Relaxed structures: LiCa2NTe

In LiCa2NTe, every Ca atom was replaced by Mg, Sr or Ba. Each began in the structure of LiCa2NTe, and the atoms and the lattice relaxed within its symmetry.

LiCa2NTe (P4/mmm), relaxed in PBEsol (Quantum ESPRESSO):
{"group": "P4/mmm", "cell": {"a": 4.831, "c": 4.23}, "sites": [["Ca", "2e", 0, 0.5, 0.5], ["Li", "1a", 0, 0, 0], ["N", "1b", 0, 0, 0.5], ["Te", "1c", 0.5, 0.5, 0]]}

LiCa2NTe (P4/mmm), relaxed in revTPSS (VASP):
{"group": "P4/mmm", "cell": {"a": 4.903, "c": 4.249}, "sites": [["Ca", "2e", 0, 0.5, 0.5], ["Li", "1a", 0, 0, 0], ["N", "1b", 0, 0, 0.5], ["Te", "1c", 0.5, 0.5, 0]]}

LiCa2NTe (P4/mmm), relaxed in HSE12 (VASP):
{"group": "P4/mmm", "cell": {"a": 4.878, "c": 4.261}, "sites": [["Ca", "2e", 0, 0.5, 0.5], ["Li", "1a", 0, 0, 0], ["N", "1b", 0, 0, 0.5], ["Te", "1c", 0.5, 0.5, 0]]}

LiCa2NTe (P4/mmm), relaxed in optB88-vdW (SIESTA):
{"group": "P4/mmm", "cell": {"a": 4.881, "c": 4.282}, "sites": [["Ca", "2e", 0, 0.5, 0.5], ["Li", "1a", 0, 0, 0], ["N", "1b", 0, 0, 0.5], ["Te", "1c", 0.5, 0.5, 0]]}

LiMg2NTe (P4/mmm), relaxed in PBEsol (Quantum ESPRESSO):
{"group": "P4/mmm", "cell": {"a": 4.245, "c": 4.377}, "sites": [["Li", "1a", 0, 0, 0], ["Mg", "2e", 0, 0.5, 0.5], ["N", "1b", 0, 0, 0.5], ["Te", "1c", 0.5, 0.5, 0]]}

LiMg2NTe (P4/mmm), relaxed in revTPSS (VASP):
{"group": "P4/mmm", "cell": {"a": 4.265, "c": 4.407}, "sites": [["Li", "1a", 0, 0, 0], ["Mg", "2e", 0, 0.5, 0.5], ["N", "1b", 0, 0, 0.5], ["Te", "1c", 0.5, 0.5, 0]]}

LiMg2NTe (P4/mmm), relaxed in HSE12 (VASP):
{"group": "P4/mmm", "cell": {"a": 4.233, "c": 4.376}, "sites": [["Li", "1a", 0, 0, 0], ["Mg", "2e", 0, 0.5, 0.5], ["N", "1b", 0, 0, 0.5], ["Te", "1c", 0.5, 0.5, 0]]}

LiMg2NTe (P4/mmm), relaxed in optB88-vdW (SIESTA):
{"group": "P4/mmm", "cell": {"a": 4.312, "c": 4.423}, "sites": [["Li", "1a", 0, 0, 0], ["Mg", "2e", 0, 0.5, 0.5], ["N", "1b", 0, 0, 0.5], ["Te", "1c", 0.5, 0.5, 0]]}

LiSr2NTe (P4/mmm), relaxed in PBEsol (Quantum ESPRESSO):
{"group": "P4/mmm", "cell": {"a": 5.214, "c": 4.237}, "sites": [["Li", "1a", 0, 0, 0], ["N", "1b", 0, 0, 0.5], ["Sr", "2e", 0, 0.5, 0.5], ["Te", "1c", 0.5, 0.5, 0]]}

LiBa2NTe (P4/mmm), relaxed in PBEsol (Quantum ESPRESSO):
{"group": "P4/mmm", "cell": {"a": 5.578, "c": 4.282}, "sites": [["Ba", "2e", 0, 0.5, 0.5], ["Li", "1a", 0, 0, 0], ["N", "1b", 0, 0, 0.5], ["Te", "1c", 0.5, 0.5, 0]]}

LiSr2NTe (P4/mmm), held on the lattice of LiCa2NTe, relaxed in r2SCAN (VASP):
{"group": "P4/mmm", "cell": {"a": 4.888, "c": 4.268}, "sites": [["Li", "1a", 0, 0, 0], ["N", "1b", 0, 0, 0.5], ["Sr", "2e", 0, 0.5, 0.5], ["Te", "1c", 0.5, 0.5, 0]]}

LiSr2NTe (P4/mmm), held on the lattice of LiCa2NTe, relaxed in PBEsol (Quantum ESPRESSO):
{"group": "P4/mmm", "cell": {"a": 4.831, "c": 4.23}, "sites": [["Li", "1a", 0, 0, 0], ["N", "1b", 0, 0, 0.5], ["Sr", "2e", 0, 0.5, 0.5], ["Te", "1c", 0.5, 0.5, 0]]}
